Relaxed structures: In5AlAs6

In In5AlAs6, one In atom in 10 (site 2 of 5) was replaced by Zn, Sn or Pb. All runs used one cell of 24 atoms, in which the atoms and the lattice relaxed.

Zn substituting for In (site 2 of 5) in In5AlAs6 (P1), 1 in 10, relaxed in r2SCAN:
24
Lattice="-2.446 4.2398 6.9293 2.4342 4.1973 -6.9076 -8.5993 -2.1146 -6.9434" pbc="T T T"
As -4.495 2.096 -8.068
In -2.027 2.138 -7.185
As 2.334 4.192 -6.799
In -6.138 2.107 -6.034
In -6.201 6.322 -6.035
As -1.603 4.206 -5.614
Zn 0.74 4.211 -4.905
As -5.601 -0.015 -4.577
As -5.586 4.219 -4.568
Al -3.272 -0.005 -3.75
Al -3.246 4.218 -3.762
As 1.223 2.209 -3.531
As 1.207 6.199 -3.523
In -7.389 0.003 -2.647
In -7.374 4.233 -2.635
As -2.914 2.104 -2.43
As -2.912 6.322 -2.418
In -0.427 2.076 -1.482
In -0.428 6.363 -1.47
As -6.972 2.109 -1.154
In -4.493 2.077 -0.274
As -0.018 4.214 0.015
As -4.169 4.221 1.245
In -1.671 4.232 2.068

Zn substituting for In (site 2 of 5) in In5AlAs6 (P1), 1 in 10, relaxed in PBE:
24
Lattice="-2.4725 4.2879 7.0121 2.4596 4.2439 -6.9898 -8.7003 -2.1375 -7.0297" pbc="T T T"
As -4.551 2.119 -8.167
In -2.057 2.162 -7.273
As 2.358 4.239 -6.877
In -6.212 2.131 -6.108
In -6.274 6.394 -6.109
As -1.624 4.252 -5.679
Zn 0.744 4.258 -4.964
As -5.663 -0.015 -4.632
As -5.65 4.266 -4.623
Al -3.31 -0.005 -3.797
Al -3.286 4.265 -3.81
As 1.238 2.235 -3.573
As 1.221 6.267 -3.565
In -7.474 0.005 -2.681
In -7.46 4.28 -2.669
As -2.949 2.128 -2.463
As -2.948 6.393 -2.45
In -0.433 2.098 -1.502
In -0.434 6.437 -1.49
As -7.052 2.134 -1.169
In -4.547 2.1 -0.278
As -0.019 4.262 0.016
As -4.218 4.269 1.261
In -1.691 4.28 2.095

Sn substituting for In (site 2 of 5) in In5AlAs6 (P1), 1 in 10, relaxed in r2SCAN:
24
Lattice="-2.4569 4.2838 6.9952 2.4531 4.3041 -7.0091 -8.6526 -2.1312 -7.0179" pbc="T T T"
As -4.54 2.167 -8.179
In -2.053 2.15 -7.317
In -6.155 2.159 -6.106
In -6.157 6.449 -6.099
As -1.737 4.312 -5.772
Sn 0.783 4.283 -4.925
As -5.63 0.015 -4.642
As -5.619 4.302 -4.646
Al -3.297 0.011 -3.808
Al -3.289 4.305 -3.798
As -9.861 0.035 -3.519
As -9.853 4.268 -3.506
In -7.355 -0.003 -2.649
In -7.343 4.301 -2.644
As -2.949 2.157 -2.495
As -2.944 6.454 -2.504
In -0.486 2.171 -1.484
In -0.483 6.426 -1.494
As -7.013 2.146 -1.182
In -4.524 2.162 -0.316
As -0.019 0.008 -0.001
As -0.004 4.301 -0.003
As -4.217 4.298 1.23
In -1.705 4.288 2.004

Sn substituting for In (site 2 of 5) in In5AlAs6 (P1), 1 in 10, relaxed in PBE:
24
Lattice="-2.4758 4.3492 7.08 2.4755 4.3474 -7.0793 -8.7547 -2.1739 -7.1093" pbc="T T T"
As -4.595 2.18 -8.27
In -2.079 2.159 -7.399
As -8.753 2.176 -7.106
As 2.458 4.347 -7.083
In -6.226 2.175 -6.17
In -6.227 6.521 -6.154
As -1.762 4.349 -5.835
Sn 0.787 4.347 -4.975
As -5.686 0.003 -4.699
As -5.672 4.344 -4.698
Al -3.336 0 -3.85
Al -3.322 4.347 -3.833
As -9.971 0.03 -3.56
As -9.964 4.318 -3.558
In -7.433 -0.009 -2.685
In -7.421 4.36 -2.676
As -2.987 2.172 -2.527
As -2.98 6.524 -2.531
In -0.499 2.199 -1.496
In -0.497 6.498 -1.495
As -7.096 2.17 -1.202
In -4.577 2.19 -0.32
As -4.265 4.348 1.25
In -1.722 4.349 2.028

Pb substituting for In (site 2 of 5) in In5AlAs6 (P1), 1 in 10, relaxed in r2SCAN:
24
Lattice="-2.4821 4.2922 7.0175 2.4863 4.2881 -7.0137 -8.6966 -2.152 -7.0144" pbc="T T T"
As -4.577 2.138 -8.183
In -2.09 2.123 -7.324
In -6.19 2.142 -6.101
As -1.872 4.285 -5.797
Pb 0.789 4.274 -4.971
As -5.654 -0.002 -4.631
As -5.68 4.285 -4.625
Al -3.311 -0.002 -3.799
Al -3.345 4.287 -3.791
As -9.885 0.064 -3.448
As -9.896 4.188 -3.437
In -7.38 0.011 -2.625
In -7.407 4.284 -2.63
As -2.946 2.143 -2.473
As -2.954 6.431 -2.467
In -0.466 2.16 -1.485
In -0.459 6.422 -1.492
As -7.005 2.156 -1.162
In -4.537 2.168 -0.3
As -11.1 2.139 -0.073
As -0.009 4.292 0.012
In -8.625 2.145 0.907
As -4.224 4.294 1.267
In -1.7 4.282 2.038

Pb substituting for In (site 2 of 5) in In5AlAs6 (P1), 1 in 10, relaxed in PBE:
24
Lattice="-2.5078 4.3477 7.1061 2.5125 4.3371 -7.0981 -8.7946 -2.1819 -7.1044" pbc="T T T"
As -4.627 2.161 -8.283
In -2.112 2.146 -7.413
In -6.259 2.164 -6.176
In -6.21 6.509 -6.176
As -1.88 4.332 -5.861
Pb 0.802 4.326 -5.025
As -5.714 -0.004 -4.689
As -5.733 4.333 -4.684
Al -3.348 -0.004 -3.849
Al -3.376 4.337 -3.837
As -9.998 0.063 -3.493
As -10.005 4.239 -3.48
In -7.462 0.008 -2.66
In -7.482 4.338 -2.664
As -2.985 2.167 -2.509
As -2.99 6.508 -2.502
In -0.477 2.187 -1.505
In -0.471 6.499 -1.507
As -7.09 2.179 -1.178
In -4.593 2.192 -0.304
As -11.228 2.165 -0.074
As -0.01 4.343 0.014
As -4.276 4.345 1.284
In -1.722 4.337 2.064
